Relaxed structures: Zr4Co4BiSb3

One point defect at a time was put into Zr4Co4BiSb3: Zr-on-Co antisite; Zr vacancy (site 1 of 2); Co interstitial. The perfect cell has 24 atoms. Its lattice was held, and the atoms relaxed.

A neutral Zr-on-Co antisite in Zr4Co4BiSb3 (P-43m), 24-atom cell, spin-polarized, relaxed in PBE (VASP):
{"group": "R3m", "cell": {"a": 8.666, "c": 21.227}, "sites": [["Bi", "3a", 0, 0, 0.2549], ["Bi", "3a", 0, 0, 0.7476], ["Co", "3a", 0, 0, 0.6234], ["Co", "9b", 0.002, 0.501, 0.1263], ["Co", "9b", 0.0067, 0.5034, 0.6247], ["Sb", "9b", 0.0072, 0.5036, 0.2508], ["Sb", "9b", 0.1745, 0.349, 0.0815], ["Zr", "3a", 0, 0, 0.1231], ["Zr", "3a", 0, 0, 0.5003], ["Zr", "3a", 0, 0, 0.9911], ["Zr", "9b", 0.0201, 0.5101, 0.5031], ["Zr", "9b", 0.1667, 0.3334, 0.3334]]}

A neutral Zr vacancy (site 1 of 2) in Zr4Co4BiSb3 (P-43m), 24-atom cell, spin-polarized, relaxed in PBE (VASP):
{"group": "I-4m2", "cell": {"a": 8.666, "c": 12.256}, "sites": [["Bi", "4e", 0, 0, 0.2433], ["Co", "8i", 0, 0.2529, 0.6247], ["Co", "8i", 0, 0.2559, 0.1225], ["Sb", "2c", 0, 0.5, 0.25], ["Sb", "2d", 0, 0.5, 0.75], ["Sb", "8g", 0.2491, 0.2491, 0], ["Zr", "2b", 0, 0, 0.5], ["Zr", "4f", 0, 0.5, 0.5023], ["Zr", "8h", 0.2486, 0.2514, 0.75]]}

A neutral Co interstitial in Zr4Co4BiSb3 (P-43m), 24-atom cell, spin-polarized, relaxed in PBE (VASP):
{"group": "R3m", "cell": {"a": 8.666, "c": 21.227}, "sites": [["Bi", "3a", 0, 0, 0.2481], ["Bi", "3a", 0, 0, 0.7512], ["Co", "3a", 0, 0, 0.1229], ["Co", "3a", 0, 0, 0.3778], ["Co", "3a", 0, 0, 0.6237], ["Co", "9b", 0.0028, 0.5014, 0.6258], ["Co", "9b", 0.0069, 0.5035, 0.125], ["Sb", "9b", 0.0041, 0.5021, 0.7504], ["Sb", "9b", 0.1684, 0.3369, 0.5829], ["Zr", "3a", 0, 0, 0.5035], ["Zr", "3a", 0, 0, 0.9999], ["Zr", "9b", 0.1667, 0.3334, 0.8331], ["Zr", "9b", 0.17, 0.34, 0.3322]]}
